Nb2RuPt3 (R-3m)

This crystal was derived from Nb2RuCo3 (R-3m; itself made from NbCo2 by substitution) by replacing Co by Pt.

The geometry is from PBEsol (VASP, 450 eV cutoff) under symmetry constraints. Single-point runs followed with TASK (VASP). Values from the machine-learned potential PET-OMat-S follow a separate relaxation.

Computing times, on virtual CPUs of a shared Intel Xeon server
Method | k-points | One run
PBEsol (VASP) | 9×9×9 | 65 s on 2 CPUs
r2SCAN (VASP) | 9×9×9 | 5.5 min on 2 CPUs
TASK (VASP) | 9×9×9 | 5.2 min on 2 CPUs
PET-OMat-S | n/a | under 1 s on 1 CPU
One run is the wall time to compute the 6-atom cell from scratch, at fixed geometry with those k-points, plus any analysis of its bands, orbitals and charges, which differs between methods.

A machine-learned potential finds that this structure, once disturbed, distorts and gains at least 128 meV per atom. TASK is a meta-GGA for band gaps, whose exchange depends strongly on the kinetic energy density, with LDA correlation. The density of states is a broadened average over interpolated bands, and can be 20% or more from the value at the Fermi level itself.

The crystal is trigonal (R-3m). Its primitive cell in extended XYZ format, in Å:
6
Lattice="2.5635 1.4801 4.2078 -2.5635 1.4801 4.2078 0 -2.9601 4.2078" pbc="T T T"
Pt 0 -1.48 2.104
Pt -1.282 0.74 2.104
Pt 1.282 0.74 2.104
Nb 0 0 4.724
Nb 0 0 7.899
Ru 0 0 0

At 0 K, PET-OMat-S finds it unstable, with imaginary vibration at the zone centre (down to 106i cm⁻¹).

Formation energy (eV/atom): PBEsol gives −0.211, PET-OMat-S gives −0.235
Volume per atom (Å³): PBEsol gives 15.97, PET-OMat-S gives 16.55
Bulk modulus (GPa): PET-OMat-S gives 232
Density of states within 0.4 eV of E_F (states/eV per atom): PBEsol gives 1.19, TASK gives 1.09

It has no band gap in PBEsol, and the states at the Fermi level are mainly Nb d, Pt d and Ru d.